Orthorhombic HfMoN2 from first principles

The starting structure is that of HfN (P6_3/mmc), with 1/2 of the Hf replaced by Mo in one ordered arrangement.

Our DFT code relaxed the cell in r2SCAN, with our DFT code's soft PAW datasets, plane waves to 500 eV, Gaussian smearing of 0.1 eV. A copy was also relaxed with PBEsol (our DFT code).

Computing times, on virtual CPUs of a shared AMD EPYC server
Method | k-points | One run
r2SCAN (our DFT code) | 7×12×7 | 65 s on 1 CPU
PBEsol (our DFT code) | 7×12×7 | 29 s on 1 CPU
mBEEF (VASP) | 7×12×7 | not given
r2SCAN+SOC (our DFT code) | 7×12×7 | 88 s on 2 CPUs
HSE06 (our DFT code) | 6×10×6 | 78 s on 4 CPUs
PBEsol+DMFT (w2dynamics) | 12×8×6 | not given
One run is the wall time to compute the 8-atom cell from scratch, at fixed geometry with those k-points, plus any analysis of its bands, orbitals and charges, which differs between methods. DMFT's k-points and times are for primitive cells, which can have fewer atoms, and one run covers its bands and all the iterations of its loop.

The resistivity is only the part that phonons cause in a perfect, ordered crystal, by the Boltzmann equation with harmonic phonons and no thermal expansion. In tests, half of 74 compounds measured 1.1 to 2 times r2SCAN's value, or 1.2 to 2.1 times PBEsol's, in part from their defects. A quarter measured more, carbides often several times as much, and a few about a third less than was computed. Spin-orbit coupling is left out, and can matter with Hf: in tests with Ta, W, Re, Ir and Pt, leaving it out put the resistivity 4 to 36% low. The mean over directions is the inverse of the mean conductivity, and is near a polycrystal's value.

The crystal is orthorhombic (Pmma). Its primitive cell in JSON:
{"lattice_angstrom": [[5.5569, 0.0, 0.0], [0.0, 2.9879, 0.0], [0.0, 0.0, 5.1865]], "species": ["N", "N", "N", "N", "Mo", "Mo", "Hf", "Hf"], "fractional": [[0.0, 0.5, 0.0], [0.5, 0.5, 0.0], [0.0, 0.0, 0.5], [0.5, 0.0, 0.5], [0.25, 0.0, 0.8355], [0.75, 0.0, 0.1645], [0.75, 0.5, 0.6703], [0.25, 0.5, 0.3297]]}

Method | Formation energy (eV/atom) | Volume per atom (Å³) | Resistivity from phonons at 300 K (mean over directions), in μΩ cm | Bulk modulus (GPa)
r2SCAN | −1.138 | 10.76 | 30.0 | n/a
PBEsol | −1.146 | 10.55 | 24.3 | 318

It has no band gap in r2SCAN, and the states at the Fermi level are mainly Mo d. It has none in HSE06 either. Dynamical mean-field theory (PBEsol+DMFT in w2dynamics; U = 3.7 eV and J = 0.53 eV on Mo d; a static U of 6 eV on N p) describes the paramagnet at 600 K. Such results depend on U and J, and some true Mott insulators stay metals. The paramagnet is a Fermi liquid. It has a mass enhancement of 1.1 and no large unscreened d moment.

At 0 K, r2SCAN finds no imaginary vibration in a supercell of 128 atoms.